Crystal record: BaMg2V2O8 (R-3)

The starting structure is that of BaNi2V2O8 (R-3), with Ni replaced by Mg.

VASP relaxed the atoms and the lattice in PBE+U, with PBE PAW potentials (O, Mg, V_pv, Ba_sv_GW), a 520 eV cutoff, Gaussian smearing of 0.05 eV, U = 3.25 eV on V d and 5×5×5 k-points along the computed cell's own vectors. r2SCAN was run once at that geometry, with no U, from the same starting spins. The spins are collinear and spin–orbit coupling is left out, so no moment has an orbital part. An atom's moment is the part within a sphere round it, so the atoms' moments needn't add up to the cell's.

Computing times, on virtual CPUs of a shared Intel Xeon server
Method | k-points | Work | Runs | Total CPU time
PBE+U (VASP) | 5×5×5 | 1 cell of 13 atoms, relaxed | 7 | 5.1 h
r2SCAN (VASP) | 5×5×5 | 1 cell of 13 atoms, fixed geometry | 1 | 14 min
A total includes any relaxation, mostly from another method's geometry, and further runs for band edges, spin states, other properties or references, whose cells and meshes can differ.

The PBE+U formation energy is against the pure elements, each relaxed by the same method but with no U on V. It includes the fitted corrections of Wang et al. (2021) that the Materials Project uses: −0.687 eV for each O and −1.700 eV for each V. In a test on known compounds, such values lay typically 0.05 eV per atom from measured enthalpies, and over 0.18 in one case of ten. It doesn't show whether the crystal is stable against other compounds.

The crystal is trigonal, R-3 (No. 148, hexagonal axes), with a = 5.136 Å, c = 22.892 Å. These and the sites are of the conventional cell, and the computed one has 13 atoms.

Element | Site | Position | Spin moment in PBE+U (μB) | Spin moment in r2SCAN (μB)
O | 6c | 0, 0, 0.3509 | 0.00 | 0.00
O | 18f | 0.0127, 0.3315, 0.1146 | 0.00 | 0.00
Mg | 6c | 0, 0, 0.1712 | 0.00 | 0.00
V | 6c | 0, 0, 0.4250 | 0.00 | 0.00
Ba | 3a | 0, 0, 0 | 0.00 | 0.00

Property | Method and value
Net spin moment of the 13-atom cell | PBE+U gives 0.00 μB, r2SCAN gives 0.01 μB
Formation energy | PBE+U gives −2.875 eV/atom
Volume | PBE+U gives 13.41 Å³ per atom

In PBE+U the state given has no atom with a moment of 0.1 μB or more, and a gap at the computed k-points. Its spins started with sizes of 3 μB on V. The crystal was first relaxed from a start with parallel spins, and two other patterns of signs were then tried at that geometry. Both ended with much the same moments as the first. An order that wasn't tried may lie lower. The relaxation kept the symmetry of the atoms and their starting spins. Any distortions of under 0.02 Å were then averaged out.